Relaxed structures: SnSSe

In SnSSe, every Sn atom was replaced by Ti or Hf. Each began in the structure of SnSSe, and the atoms and the lattice relaxed within its symmetry.

TiSSe (P3m1), relaxed in PBE+D3(BJ) (GPAW):
{"group": "P3m1", "cell": {"a": 3.418, "c": 5.72}, "sites": [["S", "1a", 0, 0, 0.2536], ["Se", "1b", "1/3", "2/3", 0.7315], ["Ti", "1c", "2/3", "1/3", 0.015]]}
